Monoclinic Al3Ga3As4Sb2 from first principles

This crystal was built from Ga3As2Sb (Imm2; itself made from GaAs by substitution) by replacing 50% of the Ga by Al in an ordered pattern.

How was it computed?
The geometry is from PBE (GPAW, 550 eV cutoff) under symmetry constraints. Single-point runs followed with the hybrid PBE0 (VASP). Values from the machine-learned potential PET-OMat-S+D3(BJ) follow a separate relaxation.

Computing times, on virtual CPUs of a shared server
Method | k-points | One run
PBE (GPAW) | 4×4×4 | 7.2 min on 2 CPUs
SCAN (VASP) | 4×4×4 | not given
PBE0 (VASP) | 2×3×3 | not given
PET-OMat-S+D3(BJ) | n/a | under 1 s on 1 CPU
One run is the wall time to compute the 12-atom cell from scratch, at fixed geometry with those k-points, plus any analysis of its bands, orbitals and charges, which differs between methods.

What does the calculation predict?
Property | Method and value
Band gap (eV) | PBE gives 0.48, PBE0 gives 1.86
Formation energy (eV/atom) | PBE gives −0.316, PET-OMat-S+D3(BJ) gives −0.241
Volume per atom (Å³) | PBE gives 25.72, PET-OMat-S+D3(BJ) gives 24.76
Bulk modulus (GPa) | PET-OMat-S+D3(BJ) gives 63

In PBE the gap is direct in this ordered cell; the valence edge is mainly Sb p and As p; the conduction edge is mainly Ga s and As s.

What is known of its stability?
At 0 K, PET-OMat-S+D3(BJ) finds no imaginary vibration at the zone centre.

Where are the atoms?
The crystal is monoclinic (Cm). Its primitive cell in extended XYZ format, in Å:
12
Lattice="4.1751 0 -5.9035 4.1755 0 5.9039 2.0878 -6.2612 2.9519" pbc="T T T"
Al 4.181 -4.063 0.072
Al 4.166 0 5.747
Al 6.269 -2.198 3.024
Ga 8.346 -4.073 0.061
Ga 4.18 0 -0.115
Ga 6.258 -2.188 -2.891
As 2.095 -4.157 1.465
As 6.258 -4.148 1.482
As 4.183 -2.104 4.417
As 4.17 -2.113 -1.47
Sb 2.073 0 1.477
Sb 6.275 0 1.492